Relaxed structures: CaMgCu2

Superlattices of CaMgCu2 and SrMgCu2 were built with (001) interfaces. Each has n planes of Ca and then n of Sr, and n was varied. Indices refer to the conventional cell of the ordered crystal (P4/mmm). Each stands free: its atoms and lattice relaxed, so the two kinds of layer share one in-plane lattice. The two pure crystals are given unstrained, in the same structure.

CaMgCu2 (P4/mmm), unstable to distortion according to a learned potential, relaxed in r2SCAN (VASP):
{"group": "P4/mmm", "cell": {"a": 3.351, "c": 6.639}, "sites": [["Ca", "1a", 0, 0, 0], ["Cu", "2h", 0.5, 0.5, 0.302], ["Mg", "1b", 0, 0, 0.5]]}

CaMgCu2 (P4/mmm), unstable to distortion according to a learned potential, relaxed in PBEsol (Quantum ESPRESSO):
{"group": "P4/mmm", "cell": {"a": 3.321, "c": 6.561}, "sites": [["Ca", "1a", 0, 0, 0], ["Cu", "2h", 0.5, 0.5, 0.2986], ["Mg", "1b", 0, 0, 0.5]]}

SrCaMg2Cu4 (P4/mmm), 1 + 1 superlattice, unstable to distortion according to a learned potential, relaxed in PBEsol (Quantum ESPRESSO):
{"group": "P4/mmm", "cell": {"a": 3.402, "c": 13.178}, "sites": [["Ca", "1b", 0, 0, 0.5], ["Cu", "2h", 0.5, 0.5, 0.1634], ["Cu", "2h", 0.5, 0.5, 0.3554], ["Mg", "2g", 0, 0, 0.2567], ["Sr", "1a", 0, 0, 0]]}

SrCaMg2Cu4 (P4/mmm), 2 + 2 superlattice, relaxed in r2SCAN (VASP) (doubtful: differences from other cells or methods may come from unequal k-meshes, smearings or other settings):
{"group": "P4/mmm", "cell": {"a": 3.45, "c": 26.524}, "sites": [["Ca", "2g", 0, 0, 0.3784], ["Cu", "2h", 0.5, 0.5, 0.0465], ["Cu", "2h", 0.5, 0.5, 0.2107], ["Cu", "2h", 0.5, 0.5, 0.3048], ["Cu", "2h", 0.5, 0.5, 0.4525], ["Mg", "1a", 0, 0, 0], ["Mg", "1b", 0, 0, 0.5], ["Mg", "2g", 0, 0, 0.2565], ["Sr", "2g", 0, 0, 0.1284]]}

SrCaMg2Cu4 (P4/mmm), 2 + 2 superlattice, relaxed in PBEsol (Quantum ESPRESSO) (doubtful: differences from other cells or methods may come from unequal k-meshes, smearings or other settings):
{"group": "P4/mmm", "cell": {"a": 3.415, "c": 26.215}, "sites": [["Ca", "2g", 0, 0, 0.3784], ["Cu", "2h", 0.5, 0.5, 0.0473], ["Cu", "2h", 0.5, 0.5, 0.2097], ["Cu", "2h", 0.5, 0.5, 0.3056], ["Cu", "2h", 0.5, 0.5, 0.4515], ["Mg", "1a", 0, 0, 0], ["Mg", "1b", 0, 0, 0.5], ["Mg", "2g", 0, 0, 0.2565], ["Sr", "2g", 0, 0, 0.1284]]}

SrMgCu2 (P4/mmm), unstable to distortion according to a learned potential, relaxed in PBEsol (Quantum ESPRESSO):
{"group": "P4/mmm", "cell": {"a": 3.446, "c": 6.749}, "sites": [["Cu", "2h", 0.5, 0.5, 0.316], ["Mg", "1b", 0, 0, 0.5], ["Sr", "1a", 0, 0, 0]]}
